Orthorhombic Pb3HfSn2O9 from first principles

Pb3HfSn2O9 was derived from Pb3HfTi2O9 (Cmmm; itself made from PbTiO3 by substitution) by replacing Ti by Sn.

VASP relaxed the cell in LDA, with PBE PAW potentials (O, Sn_d, Hf_pv, Pb_d), a 520 eV cutoff, Gaussian smearing of 0.1 eV. That geometry also served for the hybrid PBE0 (VASP). A copy was also relaxed with the machine-learned potential MACE-MPA-0.

Computing times, on virtual CPUs of a shared server
Method | k-points | One run
LDA (VASP) | 6×6×8 | 3.9 min on 8 CPUs
r2SCAN (VASP) | 6×6×8 | 4.8 min on 16 CPUs
PBE0 (VASP) | 3×3×4 | 20 min on 16 CPUs
MACE-MPA-0 | n/a | under 1 s on 1 CPU
One run is the wall time to compute the 15-atom cell from scratch, at fixed geometry with those k-points, plus any analysis of its bands, orbitals and charges, which differs between methods.

A machine-learned potential finds that this structure, once disturbed, distorts and gains at least 26 meV per atom. The PBE0 k-mesh misses a band edge, which was reached by a step of 0.53 eV along the LDA bands. Spin-orbit coupling is left out of the properties listed below, though the crystal holds Pb.

The crystal is orthorhombic (Cmmm). Its primitive cell in extended XYZ format, in Å:
15
Lattice="2.8608 -8.5973 0 2.8608 8.5973 0 0 0 4.0663" pbc="T T T"
O 1.449 -1.429 2.033
O 0 0 0
O 4.273 -1.429 2.033
O 4.273 1.429 2.033
O 2.861 2.965 0
O 1.449 1.429 2.033
O 1.43 4.299 2.033
O 2.861 -2.965 0
O 1.43 -4.299 2.033
Sn 2.861 2.852 2.033
Sn 2.861 -2.852 2.033
Hf 0 0 2.033
Pb 2.861 5.633 0
Pb 2.861 0 0
Pb 2.861 -5.633 0

At 0 K, MACE-MPA-0 finds it unstable, with imaginary vibration at the zone centre (down to 127i cm⁻¹).

Band gap (eV): LDA gives 2.61, PBE0 gives 4.51
Formation energy (eV/atom): LDA gives −2.118, MACE-MPA-0 gives −1.909
Volume per atom (Å³): LDA gives 13.33, MACE-MPA-0 gives 14.13

In LDA the gap is direct; the valence edge is mainly O p and Pb s; the conduction edge is mainly Pb p.